Relaxed structures: Ni2B

In Ni2B, one Ni atom in 16 was replaced by Rh, Hf or Ta. All runs used one cell of 24 atoms, in which the atoms and the lattice relaxed.

Rh substituting for Ni in Ni2B (I4/mcm), 1 in 16, relaxed in r2SCAN:
{"group": "Imm2", "cell": {"a": 7.012, "b": 8.503, "c": 7.015}, "sites": [["B", "8e", 0.2455, 0.1287, 0.7477], ["B", "8e", 0.2492, 0.1231, 0.2508], ["Ni", "2a", 0, 0, 0.335], ["Ni", "2a", 0, 0, 0.6704], ["Ni", "2b", 0, 0.5, 0.6752], ["Ni", "4c", 0.1665, 0, 0.0039], ["Ni", "4c", 0.1718, 0.5, 0.9971], ["Ni", "4d", 0, 0.2425, 0.1666], ["Ni", "4d", 0, 0.2505, 0.8298], ["Ni", "8e", 0.1701, 0.2497, 0.5], ["Rh", "2b", 0, 0.5, 0.3307]]}

Rh substituting for Ni in Ni2B (I4/mcm), 1 in 16, relaxed in PBEsol:
{"group": "Imm2", "cell": {"a": 6.995, "b": 8.493, "c": 7.001}, "sites": [["B", "8e", 0.2459, 0.1288, 0.7478], ["B", "8e", 0.2494, 0.1236, 0.2509], ["Ni", "2a", 0, 0, 0.3347], ["Ni", "2a", 0, 0, 0.6705], ["Ni", "2b", 0, 0.5, 0.6752], ["Ni", "4c", 0.1667, 0, 0.0038], ["Ni", "4c", 0.1718, 0.5, 0.9972], ["Ni", "4d", 0, 0.2427, 0.1664], ["Ni", "4d", 0, 0.2504, 0.83], ["Ni", "8e", 0.1699, 0.2498, 0.4998], ["Rh", "2b", 0, 0.5, 0.3308]]}

Rh substituting for Ni in Ni2B (I4/mcm), 1 in 16, relaxed in r2SCAN+rVV10:
{"group": "Imm2", "cell": {"a": 6.999, "b": 8.473, "c": 7.001}, "sites": [["B", "8e", 0.2454, 0.1286, 0.7477], ["B", "8e", 0.2492, 0.1231, 0.2508], ["Ni", "2a", 0, 0, 0.3353], ["Ni", "2a", 0, 0, 0.67], ["Ni", "2b", 0, 0.5, 0.675], ["Ni", "4c", 0.1662, 0, 0.0037], ["Ni", "4c", 0.1713, 0.5, 0.9971], ["Ni", "4d", 0, 0.2426, 0.1662], ["Ni", "4d", 0, 0.2505, 0.8303], ["Ni", "8e", 0.1698, 0.2496, 0.5], ["Rh", "2b", 0, 0.5, 0.3311]]}

Hf substituting for Ni in Ni2B (I4/mcm), 1 in 16, relaxed in r2SCAN:
{"group": "Imm2", "cell": {"a": 7.168, "b": 8.597, "c": 7.001}, "sites": [["B", "8e", 0.2291, 0.1435, 0.7426], ["B", "8e", 0.245, 0.1189, 0.2478], ["Hf", "2b", 0, 0.5, 0.3527], ["Ni", "2a", 0, 0, 0.3324], ["Ni", "2a", 0, 0, 0.6702], ["Ni", "2b", 0, 0.5, 0.6967], ["Ni", "4c", 0.1671, 0, 0.9969], ["Ni", "4c", 0.1725, 0.5, 0.0154], ["Ni", "4d", 0, 0.2468, 0.1684], ["Ni", "4d", 0, 0.2531, 0.8309], ["Ni", "8e", 0.1708, 0.2474, 0.4908]]}

Hf substituting for Ni in Ni2B (I4/mcm), 1 in 16, relaxed in PBEsol:
{"group": "Imm2", "cell": {"a": 7.155, "b": 8.578, "c": 6.984}, "sites": [["B", "8e", 0.2294, 0.142, 0.7429], ["B", "8e", 0.2453, 0.1195, 0.2477], ["Hf", "2b", 0, 0.5, 0.3535], ["Ni", "2a", 0, 0, 0.3316], ["Ni", "2a", 0, 0, 0.6688], ["Ni", "2b", 0, 0.5, 0.6975], ["Ni", "4c", 0.1667, 0, 0.9967], ["Ni", "4c", 0.1721, 0.5, 0.015], ["Ni", "4d", 0, 0.2473, 0.1683], ["Ni", "4d", 0, 0.2526, 0.8309], ["Ni", "8e", 0.1707, 0.2476, 0.4912]]}

Hf substituting for Ni in Ni2B (I4/mcm), 1 in 16, relaxed in r2SCAN+rVV10:
{"group": "Imm2", "cell": {"a": 7.156, "b": 8.565, "c": 6.985}, "sites": [["B", "8e", 0.2291, 0.1427, 0.7428], ["B", "8e", 0.2452, 0.1192, 0.2477], ["Hf", "2b", 0, 0.5, 0.3532], ["Ni", "2a", 0, 0, 0.3322], ["Ni", "2a", 0, 0, 0.6691], ["Ni", "2b", 0, 0.5, 0.6966], ["Ni", "4c", 0.1665, 0, 0.9966], ["Ni", "4c", 0.172, 0.5, 0.015], ["Ni", "4d", 0, 0.247, 0.1682], ["Ni", "4d", 0, 0.2529, 0.8315], ["Ni", "8e", 0.1705, 0.2475, 0.4911]]}

Ta substituting for Ni in Ni2B (I4/mcm), 1 in 16, relaxed in r2SCAN:
{"group": "Imm2", "cell": {"a": 7.151, "b": 8.516, "c": 7.003}, "sites": [["B", "8e", 0.2311, 0.1387, 0.7444], ["B", "8e", 0.2458, 0.1193, 0.2498], ["Ni", "2a", 0, 0, 0.3312], ["Ni", "2a", 0, 0, 0.6675], ["Ni", "2b", 0, 0.5, 0.6853], ["Ni", "4c", 0.1676, 0, 0.9982], ["Ni", "4c", 0.172, 0.5, 0.0124], ["Ni", "4d", 0, 0.2482, 0.1687], ["Ni", "4d", 0, 0.2531, 0.8317], ["Ni", "8e", 0.1695, 0.2495, 0.4926], ["Ta", "2b", 0, 0.5, 0.3469]]}

Ta substituting for Ni in Ni2B (I4/mcm), 1 in 16, relaxed in PBEsol:
{"group": "Imm2", "cell": {"a": 7.137, "b": 8.503, "c": 6.988}, "sites": [["B", "8e", 0.2314, 0.1377, 0.7445], ["B", "8e", 0.246, 0.1197, 0.2497], ["Ni", "2a", 0, 0, 0.3306], ["Ni", "2a", 0, 0, 0.6666], ["Ni", "2b", 0, 0.5, 0.6863], ["Ni", "4c", 0.1673, 0, 0.9981], ["Ni", "4c", 0.1717, 0.5, 0.0122], ["Ni", "4d", 0, 0.2484, 0.1686], ["Ni", "4d", 0, 0.2528, 0.8316], ["Ni", "8e", 0.1694, 0.2496, 0.4928], ["Ta", "2b", 0, 0.5, 0.3476]]}

Ta substituting for Ni in Ni2B (I4/mcm), 1 in 16, relaxed in r2SCAN+rVV10:
{"group": "Imm2", "cell": {"a": 7.138, "b": 8.488, "c": 6.988}, "sites": [["B", "8e", 0.231, 0.1381, 0.7444], ["B", "8e", 0.2459, 0.1196, 0.2497], ["Ni", "2a", 0, 0, 0.3312], ["Ni", "2a", 0, 0, 0.6667], ["Ni", "2b", 0, 0.5, 0.6853], ["Ni", "4c", 0.167, 0, 0.9981], ["Ni", "4c", 0.1715, 0.5, 0.012], ["Ni", "4d", 0, 0.2483, 0.1684], ["Ni", "4d", 0, 0.253, 0.8321], ["Ni", "8e", 0.1691, 0.2495, 0.4929], ["Ta", "2b", 0, 0.5, 0.3473]]}
